Relaxed structures: GeBiTe3

In GeBiTe3, one Ge atom in 6 was replaced by Si, Ga or As. All runs used one cell of 30 atoms, in which the atoms and the lattice relaxed.

GeBiTe3 (P-1), relaxed in r2SCAN:
{"group": "P-1", "cell": {"a": 4.273, "b": 6.189, "c": 12.257, "alpha": 88.45, "beta": 80.22, "gamma": 89.99}, "sites": [["Bi", "2i", 0.1057, 0.7624, 0.792], ["Ge", "2i", 0.3085, 0.718, 0.4022], ["Te", "2i", 0.1154, 0.2484, 0.759], ["Te", "2i", 0.2951, 0.2659, 0.408], ["Te", "2i", 0.4858, 0.2452, 0.0205]]}

GeBiTe3 (P-1), relaxed in PBEsol:
{"group": "P-1", "cell": {"a": 4.21, "b": 6.073, "c": 11.956, "alpha": 89.01, "beta": 79.9, "gamma": 89.61}, "sites": [["Bi", "2i", 0.103, 0.7539, 0.7943], ["Ge", "2i", 0.3003, 0.7324, 0.4042], ["Te", "2i", 0.1168, 0.2514, 0.7644], ["Te", "2i", 0.2941, 0.2547, 0.413], ["Te", "2i", 0.4926, 0.2488, 0.0143]]}

Si substituting for Ge in GeBiTe3 (P-1), 1 in 6, relaxed in r2SCAN:
30
Lattice="-0.1927 4.2589 6.1709 0.1874 8.5824 -6.2159 -12.0077 -2.1337 -0.3811" pbc="T T T"
Te -11.595 4.296 -4.92
Bi -9.391 6.439 -4.84
Te -2.867 8.401 -4.849
Si -4.751 6.42 -4.681
Te -4.857 6.432 -2.061
Te -4.831 2.162 -1.951
Te -4.84 10.715 -1.976
Te -9.04 2.132 -1.859
Te -9.064 6.45 -1.86
Ge -7.12 4.286 -1.71
Ge -7.123 8.581 -1.734
Bi -2.39 4.265 -1.563
Bi -2.439 8.618 -1.607
Te -0.181 2.14 -1.451
Te -0.168 6.447 -1.453
Te -0.184 10.722 -1.5
Te -7.088 -0.057 1.119
Te -7.108 4.27 1.099
Te -7.08 8.646 1.08
Te -11.829 4.309 1.243
Te -11.853 -0.021 1.278
Bi -9.585 2.129 1.343
Bi -9.573 6.409 1.334
Te -3.041 8.736 1.333
Ge -4.942 2.12 1.435
Te -2.934 4.279 1.365
Ge -4.923 6.419 1.455
Te -9.264 2.13 4.301
Ge -7.29 4.235 4.473
Bi -2.652 4.246 4.593

Si substituting for Ge in GeBiTe3 (P-1), 1 in 6, relaxed in PBEsol:
30
Lattice="-0.1827 4.2008 6.0724 0.1819 8.416 -6.0826 -11.7523 -2.1017 -0.3887" pbc="T T T"
Te -11.415 4.203 -4.903
Bi -9.222 6.324 -4.82
Te -2.73 8.256 -4.687
Si -4.692 6.317 -4.622
Te -4.798 6.306 -1.93
Te -8.913 2.081 -1.81
Te -4.782 2.11 -1.809
Te -8.932 6.314 -1.812
Te -4.782 10.512 -1.78
Ge -6.956 4.206 -1.694
Ge -6.945 8.413 -1.71
Bi -2.335 4.202 -1.574
Bi -2.357 8.44 -1.581
Te -0.11 2.102 -1.484
Te -0.099 6.315 -1.481
Te -0.109 10.521 -1.487
Te -6.895 -0.061 1.177
Te -11.67 -0.017 1.177
Te -11.641 4.229 1.164
Te -6.921 4.194 1.168
Te -6.903 8.48 1.163
Bi -9.405 2.1 1.259
Bi -9.37 6.301 1.255
Ge -4.812 2.089 1.428
Te -2.81 4.213 1.397
Ge -4.815 6.335 1.446
Te -2.915 8.576 1.385
Te -9.117 2.095 4.242
Ge -7.109 4.176 4.372
Bi -2.553 4.194 4.498

Ga substituting for Ge in GeBiTe3 (P-1), 1 in 6, relaxed in r2SCAN:
30
Lattice="-0.2503 4.295 6.1493 0.1624 8.7783 -6.2831 -12.044 -2.0923 -0.3125" pbc="T T T"
Te -3.238 8.467 -4.966
Te -11.662 4.52 -4.815
Bi -9.421 6.674 -4.799
Ga -4.559 6.134 -4.515
Te -4.803 2.239 -1.99
Te -9.098 2.32 -1.932
Te -4.855 6.564 -1.907
Te -9.024 6.705 -1.881
Ge -7.11 8.978 -1.851
Ge -7.164 4.504 -1.755
Bi -2.52 8.77 -1.712
Bi -2.453 4.38 -1.532
Te -0.286 10.967 -1.493
Te -0.239 2.211 -1.351
Te -0.248 6.628 -1.433
Te -7.23 4.432 1.038
Te -7.02 9.037 0.957
Te -7.296 0.161 1.052
Ge -5.133 2.2 1.343
Bi -9.836 6.529 1.328
Te -2.892 8.629 1.267
Bi -9.575 2.183 1.366
Te -2.981 4.317 1.364
Te -11.945 4.428 1.383
Ge -4.864 6.417 1.387
Te -11.872 0.014 1.454
Te -5.073 2.209 4.11
Te -9.278 2.236 4.296
Ge -7.445 4.469 4.39
Bi -2.771 4.316 4.637

Ga substituting for Ge in GeBiTe3 (P-1), 1 in 6, relaxed in PBEsol:
30
Lattice="-0.2284 4.1879 6.047 0.1633 8.5601 -6.1785 -11.7027 -2.0591 -0.3231" pbc="T T T"
Bi -9.18 6.428 -4.846
Te -2.972 8.314 -4.792
Ga -4.476 6.062 -4.379
Te -4.771 2.209 -1.793
Te -8.929 2.272 -1.85
Te -8.886 6.531 -1.848
Ge -6.937 8.678 -1.805
Ge -6.955 4.363 -1.729
Te -4.805 6.457 -1.724
Bi -2.428 8.594 -1.726
Bi -2.336 4.311 -1.585
Te -0.155 6.492 -1.58
Te -0.173 10.712 -1.629
Te -0.114 2.199 -1.534
Te -6.964 4.315 1.129
Te -11.651 8.539 1.115
Te -6.838 8.642 1.069
Te -11.592 -0.019 1.212
Te -6.974 0.051 1.154
Te -11.619 4.256 1.153
Bi -9.47 6.356 1.21
Bi -9.319 2.069 1.263
Te -2.748 8.423 1.342
Ge -4.915 2.112 1.397
Te -2.815 4.184 1.402
Ge -4.762 6.275 1.438
Te -4.99 2.188 4.206
Te -9.121 2.178 4.263
Ge -7.197 4.326 4.347
Bi -2.589 4.257 4.477

As substituting for Ge in GeBiTe3 (P-1), 1 in 6, relaxed in r2SCAN:
30
Lattice="-0.1216 4.3068 6.1683 0.1414 8.6817 -6.216 -12.0449 -2.1824 -0.5023" pbc="T T T"
Bi -9.407 6.506 -5.166
Te -2.786 8.6 -4.795
As -4.58 6.52 -4.617
Ge -7.222 4.289 -2.008
Ge -7.217 8.655 -2.023
Te -9.123 2.139 -1.916
Te -4.865 2.158 -1.856
Te -9.108 6.484 -1.931
Te -4.837 6.501 -1.948
Te -4.847 10.829 -1.882
Bi -2.429 4.306 -1.592
Te -0.219 6.496 -1.583
Bi -2.46 8.698 -1.644
Te -0.205 10.827 -1.644
Te -11.797 4.324 0.939
Te -11.768 8.647 0.932
Te -11.802 -0.028 0.963
Bi -9.538 2.143 1.036
Bi -9.563 6.517 1.012
Te -7.167 -0.018 1.413
Te -7.132 4.294 1.407
Te -2.941 4.321 1.401
Te -7.15 8.633 1.387
Te -2.923 8.699 1.397
Ge -4.934 2.212 1.535
Ge -4.917 6.476 1.549
Ge -7.317 4.293 4.192
Te -9.252 2.142 4.265
Bi -2.634 4.282 4.522
Te -0.356 6.452 4.572

As substituting for Ge in GeBiTe3 (P-1), 1 in 6, relaxed in PBEsol:
30
Lattice="-0.1627 4.2186 6.0519 0.1734 8.5352 -6.1208 -11.7039 -2.1339 -0.4086" pbc="T T T"
Bi -9.16 6.374 -4.942
Te -2.645 8.493 -4.682
As -4.57 6.386 -4.589
Te -8.916 2.13 -1.877
Ge -6.962 4.238 -1.906
Te -8.9 6.399 -1.895
Ge -6.949 8.533 -1.925
Te -4.774 6.401 -1.846
Te -4.776 10.637 -1.796
Te -4.781 2.135 -1.747
Bi -2.34 4.26 -1.582
Te -0.121 6.399 -1.56
Bi -2.349 8.532 -1.618
Te -0.119 10.643 -1.586
Te -0.13 2.124 -1.531
Te -11.556 8.487 1.049
Te -11.563 -0.033 1.092
Te -11.564 4.239 1.067
Bi -9.338 6.357 1.125
Bi -9.333 2.1 1.151
Te -6.862 8.497 1.244
Te -6.881 -0.027 1.298
Te -6.91 4.236 1.269
Te -2.786 4.238 1.415
Te -2.802 8.516 1.4
Ge -4.789 2.114 1.474
Ge -4.779 6.335 1.493
Te -9.087 2.109 4.199
Ge -7.116 4.23 4.179
Bi -2.536 4.22 4.466
